Tl2Sn2S3 (C2/m)

Tl2Sn2S3 was modelled from Tl2Pb2S3 (C2/m) by replacing Pb by Sn.

Method
Structure relaxed by r2SCAN in our DFT code. Also run on that structure: the hybrid HSE06 (VASP). Relaxed separately: PBEsol (our DFT code).

Computing times, on virtual CPUs of a shared Intel Xeon server
Method | k-points | One run
r2SCAN (our DFT code) | 6×6×4 | 1.8 min on 1 CPU
PBEsol (our DFT code) | 6×6×4 | 71 s on 1 CPU
mBEEF (VASP) | 6×6×4 | not given
CAM-B3LYP (VASP) | 3×3×2 | not given
HSE06 (VASP) | 3×3×2 | not given
One run is the wall time to compute the 7-atom cell from scratch, at fixed geometry with those k-points, plus any analysis of its bands, orbitals and charges, which differs between methods.

Spin-orbit coupling is left out of the properties listed below, though the crystal holds Tl. The formation energy's elemental references include the S8 molecule.

Structure
data_Tl2Sn2S3
_symmetry_space_group_name_H-M 'C2/m'
_symmetry_Int_Tables_number 12
_cell_length_a 13.51
_cell_length_b 4.105
_cell_length_c 7.008
_cell_angle_alpha 90
_cell_angle_beta 97.01
_cell_angle_gamma 90
loop_
_atom_site_label
_atom_site_fract_x
_atom_site_fract_y
_atom_site_fract_z
S1 0 0 0
S2 0.7285 0 0.2041
Tl1 0.1125 0 0.3884
Sn1 0.3727 0 0.1279

Tl has 3 S at 2.95 to 2.97 Å; Sn has 5 S at 2.55 to 2.92 Å.

Properties
Property | Method and value
Band gap (eV) | r2SCAN gives 0.38, HSE06 gives 0.58, PBEsol gives 0.00
Formation energy (eV/atom) | r2SCAN gives −0.474, PBEsol gives −0.422
Volume per atom (Å³) | r2SCAN gives 27.55, PBEsol gives 25.76
Bulk modulus (GPa) | PBEsol gives 31
Harmonic-mean hole mass (m_e) | r2SCAN gives 0.19
Shear modulus (GPa) | PBEsol gives 17

In r2SCAN the valence edge is mainly S p and Sn s; the conduction edge is mainly Tl p and Sn p. CAM-B3LYP typically makes a semiconductor's gap 2.5 eV too wide. The hybrid CAM-B3LYP in the program VASP disagrees on the band gap, giving 3.09 eV.

Stability
At 0 K, r2SCAN finds it unstable, with imaginary vibration at the zone centre (down to 64i cm⁻¹), though PBEsol finds no imaginary vibration at the zone centre.